Relaxed structures: TaMoSSe3

One point defect at a time was put into TaMoSSe3: Ta vacancy (next to 3 S and 3 Se); Ta interstitial. The perfect cell has 48 atoms. Its lattice was held, and the atoms relaxed.

A neutral Ta vacancy (next to 3 S and 3 Se) in TaMoSSe3 (P3m1), 48-atom cell, relaxed in r2SCAN+D3(BJ):
47
Lattice="6.6871 0 0 -3.3436 5.7912 0 0 0 25.579" pbc="T T T"
Se -1.656 2.887 1.585
Se 1.688 2.888 1.585
Se -3.328 5.783 1.585
Se 0.016 5.783 1.585
Mo 1.687 0.958 3.239
Mo 5.031 0.958 3.24
Mo 0.015 3.853 3.24
Mo 3.359 3.853 3.24
S -1.657 2.888 4.724
S 1.687 2.888 4.724
S -3.329 5.783 4.724
S 0.015 5.784 4.722
Se 1.627 0.993 7.774
Se 4.948 0.987 7.775
Se -0.051 3.912 7.777
Se 3.287 3.896 7.853
Ta 3.28 0.041 9.491
Ta -0.053 0.115 9.489
Ta -1.659 2.889 9.477
Ta 1.55 2.887 9.489
Se 3.298 3.89 11.103
Se 1.624 0.995 11.216
Se 4.941 0.996 11.199
Se -0.061 3.913 11.197
Se 1.748 3.398 14.198
Se 2.943 5.468 14.199
Se -1.55 2.821 14.551
Se 3.033 0.175 14.692
Ta 3.332 3.863 16.188
Ta 4.971 0.824 16.257
Ta 0.097 3.964 16.257
S 0.171 0.013 17.464
S 1.742 2.734 17.464
S -1.624 2.864 17.679
S 0.188 5.679 17.892
Se 1.72 0.934 20.722
Se 5.065 0.939 20.728
Se 0.045 3.826 20.728
Se 3.39 3.831 20.722
Mo -1.627 2.866 22.37
Mo 1.719 2.864 22.365
Mo -3.296 5.762 22.365
Mo 0.048 5.76 22.363
Se 1.72 0.934 24.003
Se 5.062 0.935 24.005
Se 0.047 3.831 24.005
Se 3.388 3.832 24.006

A neutral Ta vacancy (next to 3 S and 3 Se) in TaMoSSe3 (P3m1), 48-atom cell, relaxed in rVV10:
47
Lattice="6.7872 0 0 -3.3936 5.8779 0 0 0 25.7854" pbc="T T T"
Se -1.686 2.931 1.581
Se 1.708 2.931 1.581
Se -3.382 5.869 1.581
Se 0.011 5.869 1.581
Mo 1.707 0.972 3.27
Mo 5.102 0.972 3.27
Mo 0.011 3.91 3.27
Mo 3.405 3.91 3.271
S -1.686 2.931 4.774
S 1.708 2.931 4.774
S -3.383 5.87 4.774
S 0.01 5.87 4.773
Se 1.664 0.996 7.833
Se 5.043 0.989 7.827
Se -0.034 3.95 7.827
Se 3.353 3.939 7.882
Ta 3.351 0.022 9.575
Ta -0.041 0.071 9.574
Ta -1.687 2.93 9.556
Ta 1.612 2.934 9.574
Se 3.368 3.93 11.237
Se 1.661 0.997 11.326
Se 5.037 1 11.312
Se -0.047 3.95 11.312
Se 1.776 3.425 14.316
Se 3.013 5.568 14.316
Se -1.584 2.875 14.661
Se 3.099 0.171 14.753
Ta 3.372 3.933 16.342
Ta 5.04 0.844 16.392
Ta 0.093 4.032 16.392
S 0.159 0.032 17.626
S 1.75 2.788 17.626
S -1.656 2.917 17.836
S 0.15 5.793 18.024
Se 1.738 0.956 20.863
Se 5.134 0.96 20.869
Se 0.039 3.892 20.869
Se 3.434 3.896 20.862
Mo -1.658 2.917 22.542
Mo 1.737 2.915 22.538
Mo -3.353 5.855 22.538
Mo 0.042 5.854 22.537
Se 1.738 0.956 24.209
Se 5.131 0.956 24.211
Se 0.041 3.896 24.211
Se 3.432 3.897 24.211

A neutral Ta interstitial in TaMoSSe3 (P3m1), 48-atom cell, relaxed in r2SCAN+D3(BJ):
{"group": "P3m1", "cell": {"a": 6.687, "c": 25.579}, "sites": [["Mo", "1a", 0, 0, 0.8722], ["Mo", "1b", "1/3", "2/3", 0.1269], ["Mo", "3d", 0.0006, 0.5003, 0.8735], ["Mo", "3d", 0.3334, 0.1667, 0.127], ["S", "1a", 0, 0, 0.1851], ["S", "1a", 0, 0, 0.6912], ["S", "3d", 0.0001, 0.5, 0.1851], ["S", "3d", 0.0275, 0.5138, 0.6896], ["Se", "1a", 0, 0, 0.0624], ["Se", "1a", 0, 0, 0.5639], ["Se", "1b", "1/3", "2/3", 0.3061], ["Se", "1b", "1/3", "2/3", 0.4384], ["Se", "1b", "1/3", "2/3", 0.8097], ["Se", "1b", "1/3", "2/3", 0.9382], ["Se", "3d", 0.3295, 0.1648, 0.937], ["Se", "3d", 0.3332, 0.1666, 0.4384], ["Se", "3d", 0.3334, 0.1667, 0.306], ["Se", "3d", 0.3464, 0.1732, 0.8074], ["Se", "3d", 0.5001, 0.0001, 0.0623], ["Se", "3d", 0.503, 0.006, 0.5617], ["Ta", "1a", 0, 0, 0.3722], ["Ta", "1b", "1/3", "2/3", 0.6251], ["Ta", "1c", "2/3", "1/3", 0.7256], ["Ta", "3d", 0.3308, 0.1654, 0.6307], ["Ta", "3d", 0.5, 0, 0.3723]]}

A neutral Ta interstitial in TaMoSSe3 (P3m1), 48-atom cell, relaxed in rVV10:
{"group": "P3m1", "cell": {"a": 6.787, "c": 25.785}, "sites": [["Mo", "1a", 0, 0, 0.8736], ["Mo", "1b", "1/3", "2/3", 0.1274], ["Mo", "3d", 0.0006, 0.5003, 0.8746], ["Mo", "3d", 0.3334, 0.1667, 0.1274], ["S", "1a", 0, 0, 0.1858], ["S", "1a", 0, 0, 0.691], ["S", "3d", 0.0001, 0.5, 0.1858], ["S", "3d", 0.0287, 0.5143, 0.6894], ["Se", "1a", 0, 0, 0.062], ["Se", "1a", 0, 0, 0.5625], ["Se", "1b", "1/3", "2/3", 0.3048], ["Se", "1b", "1/3", "2/3", 0.4387], ["Se", "1b", "1/3", "2/3", 0.8099], ["Se", "1b", "1/3", "2/3", 0.9399], ["Se", "3d", 0.3301, 0.1651, 0.9389], ["Se", "3d", 0.3331, 0.1666, 0.4386], ["Se", "3d", 0.3335, 0.1667, 0.3047], ["Se", "3d", 0.3455, 0.1727, 0.8078], ["Se", "3d", 0.5001, 0.0001, 0.062], ["Se", "3d", 0.5032, 0.0064, 0.5603], ["Ta", "1a", 0, 0, 0.3716], ["Ta", "1b", "1/3", "2/3", 0.624], ["Ta", "1c", "2/3", "1/3", 0.7248], ["Ta", "3d", 0, 0.5, 0.3717], ["Ta", "3d", 0.3306, 0.1653, 0.6302]]}
